Relaxed structures: Ti2CN

Shear strain was applied to Ti2CN between [100] and [010]. The strain is the decrease of the right angle between them, in hundredths of a radian. Indices refer to the conventional cell of the ordered crystal (Cmmm). On the cubic axes of the simpler crystal in which C and N aren't told apart, [010] is of the type <110> and [100] is of the type <110>. Only the atoms relaxed in the strained cells.

Ti2CN (Cmmm), +1.5% shear strain between [100] and [010], relaxed in r2SCAN (VASP):
{"group": "P2/m", "cell": {"a": 6.069, "b": 4.269, "c": 6.747, "beta": 115.86}, "sites": [["C", "1f", 0, 0.5, 0.5], ["C", "1h", 0.5, 0.5, 0.5], ["C", "2m", 0.3767, 0, 0.7537], ["N", "2m", 0.124, 0, 0.248], ["N", "2n", 0.2469, 0.5, 0], ["Ti", "1c", 0, 0, 0.5], ["Ti", "1g", 0.5, 0, 0.5], ["Ti", "2m", 0.2538, 0, 0.0009], ["Ti", "2n", 0.1288, 0.5, 0.2549], ["Ti", "2n", 0.3726, 0.5, 0.7478]]}

Ti2CN (Cmmm), +1.5% shear strain between [100] and [010], relaxed in PBE (VASP):
{"group": "P2/m", "cell": {"a": 6.078, "b": 4.275, "c": 6.757, "beta": 115.87}, "sites": [["C", "1f", 0, 0.5, 0.5], ["C", "1h", 0.5, 0.5, 0.5], ["C", "2m", 0.3765, 0, 0.7533], ["N", "2m", 0.1242, 0, 0.2483], ["N", "2n", 0.2473, 0.5, 0], ["Ti", "1c", 0, 0, 0.5], ["Ti", "1g", 0.5, 0, 0.5], ["Ti", "2m", 0.2535, 0, 0.001], ["Ti", "2n", 0.1287, 0.5, 0.2547], ["Ti", "2n", 0.3727, 0.5, 0.7481]]}

Ti2CN (Cmmm), +3% shear strain between [100] and [010], relaxed in r2SCAN (VASP):
{"group": "P2/m", "cell": {"a": 6.069, "b": 4.269, "c": 6.707, "beta": 115.17}, "sites": [["C", "1f", 0, 0.5, 0.5], ["C", "1h", 0.5, 0.5, 0.5], ["C", "2m", 0.3765, 0, 0.7537], ["N", "2m", 0.1241, 0, 0.2481], ["N", "2n", 0.2469, 0.5, 0], ["Ti", "1c", 0, 0, 0.5], ["Ti", "1g", 0.5, 0, 0.5], ["Ti", "2m", 0.2543, 0, 0.0019], ["Ti", "2n", 0.1301, 0.5, 0.2551], ["Ti", "2n", 0.3714, 0.5, 0.7478]]}

Ti2CN (Cmmm), +3% shear strain between [100] and [010], relaxed in PBE (VASP):
{"group": "P2/m", "cell": {"a": 6.079, "b": 4.275, "c": 6.716, "beta": 115.17}, "sites": [["C", "1f", 0, 0.5, 0.5], ["C", "1h", 0.5, 0.5, 0.5], ["C", "2m", 0.3763, 0, 0.7533], ["N", "2m", 0.1244, 0, 0.2485], ["N", "2n", 0.2473, 0.5, 0.0001], ["Ti", "1c", 0, 0, 0.5], ["Ti", "1g", 0.5, 0, 0.5], ["Ti", "2m", 0.2541, 0, 0.002], ["Ti", "2n", 0.1302, 0.5, 0.2548], ["Ti", "2n", 0.3714, 0.5, 0.7481]]}

Ti2CN (Cmmm), +4.5% shear strain between [100] and [010], relaxed in r2SCAN (VASP):
{"group": "P2/m", "cell": {"a": 6.07, "b": 4.269, "c": 6.666, "beta": 114.48}, "sites": [["C", "1f", 0, 0.5, 0.5], ["C", "1h", 0.5, 0.5, 0.5], ["C", "2m", 0.3764, 0, 0.7537], ["N", "2m", 0.1243, 0, 0.2483], ["N", "2n", 0.2469, 0.5, 0], ["Ti", "1c", 0, 0, 0.5], ["Ti", "1g", 0.5, 0, 0.5], ["Ti", "2m", 0.2549, 0, 0.0029], ["Ti", "2n", 0.1315, 0.5, 0.2553], ["Ti", "2n", 0.3701, 0.5, 0.7477]]}

Ti2CN (Cmmm), +4.5% shear strain between [100] and [010], relaxed in PBE (VASP):
{"group": "P2/m", "cell": {"a": 6.08, "b": 4.275, "c": 6.676, "beta": 114.48}, "sites": [["C", "1f", 0, 0.5, 0.5], ["C", "1h", 0.5, 0.5, 0.5], ["C", "2m", 0.3761, 0, 0.7533], ["N", "2m", 0.1246, 0, 0.2487], ["N", "2n", 0.2473, 0.5, 0.0001], ["Ti", "1c", 0, 0, 0.5], ["Ti", "1g", 0.5, 0, 0.5], ["Ti", "2m", 0.2548, 0, 0.0031], ["Ti", "2n", 0.1317, 0.5, 0.2551], ["Ti", "2n", 0.37, 0.5, 0.7479]]}
